Relaxed structures: RhBi2

Films of RhBi2 were cut with (010) or (110) faces. Each has the bulk's composition, and bare surfaces. The in-plane lattice was held at the bulk's, and all atoms relaxed.

The (010) surface of RhBi2 (P-1), 12.8 Å film, relaxed in r2SCAN:
24
Lattice="7.1295 0.0642 0 -1.1527 6.8111 0 0 0 24.9744" pbc="T T F"
Bi 3.894 2.357 6.164
Bi 1.361 3.955 7.281
Rh 6.1 2.619 7.553
Bi 1.294 0.877 7.761
Rh 3.363 2.617 8.893
Bi 5.414 0.693 9.196
Bi 5.52 4.244 9.604
Rh 0.609 2.437 9.905
Bi 2.16 4.657 10.427
Bi 2.707 1.376 11.278
Bi 6.297 1.878 12.136
Rh 4.136 3.689 12.202
Rh 1.341 3.374 12.773
Bi -0.819 5.184 12.839
Bi 2.77 5.686 13.697
Bi 3.318 2.406 14.548
Rh 4.868 4.626 15.07
Bi -0.043 2.819 15.371
Bi 0.063 6.369 15.778
Rh 2.114 4.446 16.081
Bi 4.183 6.185 17.214
Rh -0.623 4.444 17.421
Bi 4.116 3.108 17.694
Bi 1.583 4.705 18.81

The (010) surface of RhBi2 (P-1), 12.8 Å film, relaxed in PBEsol:
24
Lattice="7.0515 -0.0001 0 -1.1999 6.6304 0 0 0 24.9744" pbc="T T F"
Bi 3.801 2.176 6.251
Bi 1.329 3.843 7.335
Rh 6.024 2.456 7.6
Bi 1.264 0.731 7.853
Rh 3.286 2.506 8.969
Bi 5.295 0.574 9.266
Bi 5.45 4.113 9.624
Rh 0.557 2.334 9.953
Bi 2.075 4.56 10.447
Bi 2.609 1.248 11.326
Bi 6.163 1.716 12.182
Rh 4.056 3.55 12.163
Rh 1.3 3.266 12.811
Bi -0.807 5.101 12.792
Bi 2.747 5.569 13.648
Bi 3.281 2.256 14.528
Rh 4.799 4.482 15.021
Bi -0.094 2.704 15.351
Bi 0.061 6.243 15.708
Rh 2.07 4.31 16.006
Bi 4.092 6.086 17.121
Rh -0.668 4.361 17.375
Bi 4.027 2.974 17.64
Bi 1.555 4.641 18.723

The (110) surface of RhBi2 (P-1), 9.7 Å film, relaxed in r2SCAN:
30
Lattice="11.1718 -0.0589 0 -0.4203 7.1172 0 0 0 22.2422" pbc="T T F"
Bi 3.438 5.143 6.465
Bi 7.124 1.538 6.716
Bi 2.824 1.606 6.73
Rh 5.056 3.07 7.129
Bi 6.49 5.398 7.277
Rh 5.014 0.26 7.71
Bi 0.701 5.701 8.435
Rh 2.482 3.604 8.704
Bi 0.068 2.118 8.897
Rh 2.538 0.817 9.404
Bi 4.903 2.228 9.612
Bi 3.836 5.822 9.766
Rh -0.187 4.322 10.579
Bi 9.025 6.373 10.553
Bi 8.427 3.148 10.833
Bi 1.985 2.799 11.409
Rh 10.599 1.625 11.663
Bi 0.966 6.692 11.689
Bi 6.575 0.125 12.476
Bi 5.509 3.72 12.631
Rh 7.874 5.131 12.838
Bi 10.344 3.83 13.345
Rh 7.93 2.343 13.538
Bi 9.711 0.246 13.807
Rh 5.398 5.687 14.532
Bi 3.922 0.55 14.965
Rh 5.356 2.877 15.113
Bi 7.588 4.341 15.512
Bi 3.288 4.41 15.526
Bi 6.973 0.805 15.777

The (110) surface of RhBi2 (P-1), 9.7 Å film, relaxed in PBEsol:
30
Lattice="10.9807 0.0001 0 -0.376 7.0415 0 0 0 22.2422" pbc="T T F"
Bi 3.551 5.045 6.611
Bi 2.903 1.522 6.824
Bi 7.304 1.478 7.248
Rh 5.13 2.969 7.301
Bi 6.589 5.257 7.636
Rh 5.063 0.193 7.887
Bi 0.751 5.638 8.45
Rh 2.505 3.524 8.766
Bi 0.081 2.061 8.906
Rh 2.521 0.781 9.487
Bi 4.865 2.142 9.763
Bi 3.808 5.697 9.909
Bi 8.892 6.389 10.481
Rh -0.152 4.269 10.583
Bi 8.279 3.166 10.738
Bi 1.986 2.775 11.504
Rh 10.417 1.672 11.659
Bi 0.997 6.593 11.761
Bi 6.457 0.243 12.333
Bi 5.4 3.798 12.479
Rh 7.744 5.16 12.756
Bi 10.184 3.88 13.336
Rh 7.76 2.416 13.477
Bi 9.514 0.302 13.792
Rh 5.202 5.747 14.355
Bi 3.676 0.683 14.606
Rh 5.135 2.971 14.942
Bi 2.961 4.462 14.994
Bi 7.362 4.419 15.419
Bi 6.714 0.895 15.631
